Relaxed structures: MnFe14Ge

One point defect at a time was put into MnFe14Ge: Fe vacancy (site 3 of 6); Ge-on-Fe antisite (site 4 of 6); Fe vacancy (site 6 of 6). The perfect cell has 32 atoms. Its lattice was held, and the atoms relaxed.

MnFe14Ge (Cmmm), spin-polarized, relaxed in r2SCAN:
{"group": "Cmmm", "cell": {"a": 5.764, "b": 8.142, "c": 8.125}, "sites": [["Fe", "2c", 0, 0.5, 0.5], ["Fe", "2d", 0, 0, 0.5], ["Fe", "4e", 0.25, 0.25, 0], ["Fe", "4f", 0.25, 0.25, 0.5], ["Fe", "8n", 0, 0.2488, 0.2479], ["Fe", "8o", 0.2495, 0, 0.2574], ["Ge", "2b", 0, 0.5, 0], ["Mn", "2a", 0, 0, 0]]}

MnFe14Ge (Cmmm), spin-polarized, relaxed in PBEsol:
{"group": "Cmmm", "cell": {"a": 5.586, "b": 7.925, "c": 7.927}, "sites": [["Fe", "2c", 0, 0.5, 0.5], ["Fe", "2d", 0, 0, 0.5], ["Fe", "4e", 0.25, 0.25, 0], ["Fe", "4f", 0.25, 0.25, 0.5], ["Fe", "8n", 0, 0.2508, 0.25], ["Fe", "8o", 0.2469, 0, 0.2534], ["Ge", "2b", 0, 0.5, 0], ["Mn", "2a", 0, 0, 0]]}

A neutral Fe vacancy (site 3 of 6) in MnFe14Ge (Cmmm), 32-atom cell, spin-polarized, relaxed in r2SCAN:
{"group": "C2/m", "cell": {"a": 9.976, "b": 16.251, "c": 5.764, "beta": 125.3}, "sites": [["Fe", "2a", 0, 0, 0], ["Fe", "2b", 0, 0.5, 0], ["Fe", "2d", 0, 0.5, 0.5], ["Fe", "4e", 0.25, 0.25, 0], ["Fe", "4f", 0.25, 0.25, 0.5], ["Fe", "4g", 0, 0.2485, 0], ["Fe", "4h", 0, 0.2494, 0.5], ["Fe", "8j", 0.0012, 0.1206, 0.742], ["Fe", "8j", 0.0034, 0.3759, 0.7515], ["Fe", "8j", 0.2451, 0.3688, 0.2476], ["Fe", "8j", 0.2477, 0.126, 0.249], ["Ge", "4i", 0.236, 0, 0.5029], ["Mn", "4i", 0.2356, 0, 0.9671]]}

A neutral Fe vacancy (site 3 of 6) in MnFe14Ge (Cmmm), 32-atom cell, spin-polarized, relaxed in PBEsol:
{"group": "C2/m", "cell": {"a": 9.696, "b": 15.855, "c": 5.586, "beta": 125.18}, "sites": [["Fe", "2a", 0, 0, 0], ["Fe", "2b", 0, 0.5, 0], ["Fe", "2c", 0, 0, 0.5], ["Fe", "4e", 0.25, 0.25, 0], ["Fe", "4f", 0.25, 0.25, 0.5], ["Fe", "4g", 0, 0.2516, 0], ["Fe", "4h", 0, 0.2508, 0.5], ["Fe", "8j", 0.0005, 0.3781, 0.2571], ["Fe", "8j", 0.0005, 0.1253, 0.2521], ["Fe", "8j", 0.2478, 0.1277, 0.2441], ["Fe", "8j", 0.2483, 0.3751, 0.2468], ["Ge", "4i", 0.2327, 0.5, 0.5031], ["Mn", "4i", 0.2459, 0.5, 0.9929]]}

A neutral Ge-on-Fe antisite (site 4 of 6) in MnFe14Ge (Cmmm), 32-atom cell, spin-polarized, relaxed in r2SCAN:
{"group": "C2/m", "cell": {"a": 9.976, "b": 16.251, "c": 5.764, "beta": 125.3}, "sites": [["Fe", "2a", 0, 0, 0], ["Fe", "2b", 0, 0.5, 0], ["Fe", "2c", 0, 0, 0.5], ["Fe", "4g", 0, 0.2502, 0], ["Fe", "4h", 0, 0.2498, 0.5], ["Fe", "4i", 0.2481, 0, 0.5001], ["Fe", "4i", 0.2484, 0, 0.997], ["Fe", "8j", 0.0008, 0.126, 0.7518], ["Fe", "8j", 0.001, 0.373, 0.753], ["Fe", "8j", 0.2495, 0.3782, 0.7504], ["Fe", "8j", 0.2499, 0.3782, 0.2497], ["Ge", "2d", 0, 0.5, 0.5], ["Ge", "4f", 0.25, 0.25, 0.5], ["Mn", "4e", 0.25, 0.25, 0]]}

A neutral Ge-on-Fe antisite (site 4 of 6) in MnFe14Ge (Cmmm), 32-atom cell, spin-polarized, relaxed in PBEsol:
{"group": "C2/m", "cell": {"a": 9.696, "b": 15.855, "c": 5.586, "beta": 125.18}, "sites": [["Fe", "2a", 0, 0, 0], ["Fe", "2b", 0, 0.5, 0], ["Fe", "2d", 0, 0.5, 0.5], ["Fe", "4g", 0, 0.2508, 0], ["Fe", "4h", 0, 0.2508, 0.5], ["Fe", "4i", 0.2468, 0.5, 0.4995], ["Fe", "4i", 0.2468, 0.5, 0.9936], ["Fe", "8j", 0.0004, 0.3753, 0.2507], ["Fe", "8j", 0.0005, 0.127, 0.2476], ["Fe", "8j", 0.2491, 0.1229, 0.7515], ["Fe", "8j", 0.2497, 0.3765, 0.7527], ["Ge", "2c", 0, 0, 0.5], ["Ge", "4f", 0.25, 0.25, 0.5], ["Mn", "4e", 0.25, 0.25, 0]]}

A neutral Fe vacancy (site 6 of 6) in MnFe14Ge (Cmmm), 32-atom cell, spin-polarized, relaxed in r2SCAN (doubtful: the result may have an error that comes from the set-up or the analysis):
31
Lattice="5.7643 0 0 0 -8.1418 0 -2.8822 4.0709 -8.1254" pbc="T T T"
Fe 1.439 -2.092 -8.094
Fe 1.439 2.092 -8.094
Ge -0.116 -4.071 -8.011
Mn -2.712 -4.071 -7.94
Fe 1.408 -4.071 -6.066
Fe -0.078 -2.097 -6.111
Fe 2.912 -2.087 -6.096
Fe -0.078 2.097 -6.111
Fe 2.912 2.087 -6.096
Fe -1.447 0 -6.045
Fe 1.433 0 -6.019
Fe -0.063 -4.071 -4.159
Fe 2.976 -4.071 -4.231
Fe 1.432 -6.088 -4.086
Fe 1.432 -2.054 -4.086
Fe 0.006 0 -4.054
Fe 2.867 0 -4.06
Fe 4.328 -1.979 -4.034
Fe 4.328 1.979 -4.034
Fe 1.459 -4.071 -2.118
Fe 4.316 -4.071 -2.138
Fe 1.446 0 -2.056
Fe 0.004 -6.107 -2.013
Fe 2.892 -6.096 -2.031
Fe 0.004 -2.034 -2.013
Fe 2.892 -2.046 -2.031
Fe 4.354 0 -1.99
Fe 1.461 -6.027 -0.046
Mn 2.923 -4.071 -0.007
Ge 5.708 -4.071 -0.023
Fe 1.461 -2.115 -0.046

A neutral Fe vacancy (site 6 of 6) in MnFe14Ge (Cmmm), 32-atom cell, spin-polarized, relaxed in PBEsol (doubtful: the result may have an error that comes from the set-up or the analysis):
31
Lattice="5.5861 0 0 0 -7.9255 0 -2.7931 3.9627 -7.9274" pbc="T T T"
Mn -2.744 -3.963 -7.861
Fe 1.39 -2.011 -7.916
Fe 1.39 2.011 -7.916
Ge -0.116 -3.963 -7.764
Fe 1.433 -3.963 -5.919
Fe -0.034 -2.025 -5.95
Fe 2.825 -2.005 -5.949
Fe -1.369 0 -5.92
Fe 1.384 0 -5.922
Fe -0.034 2.025 -5.95
Fe 2.825 2.005 -5.949
Fe -0.029 -3.963 -4.025
Fe 2.833 -3.963 -4.033
Fe 1.4 -1.988 -3.982
Fe 4.189 -1.968 -3.957
Fe 0.005 0 -3.958
Fe 2.796 0 -3.956
Fe 1.4 1.988 -3.982
Fe 4.189 1.968 -3.957
Fe 0.001 -5.94 -1.987
Fe 2.796 -5.946 -1.992
Fe 1.419 -3.963 -2.048
Fe 4.178 -3.963 -2.036
Fe 0.001 -1.985 -1.987
Fe 2.796 -1.979 -1.992
Fe 1.394 0 -1.978
Fe 4.194 0 -1.949
Fe 1.401 -5.915 -0.022
Mn 2.798 -3.963 -0.016
Ge 5.577 -3.963 -0.023
Fe 1.401 -2.011 -0.022
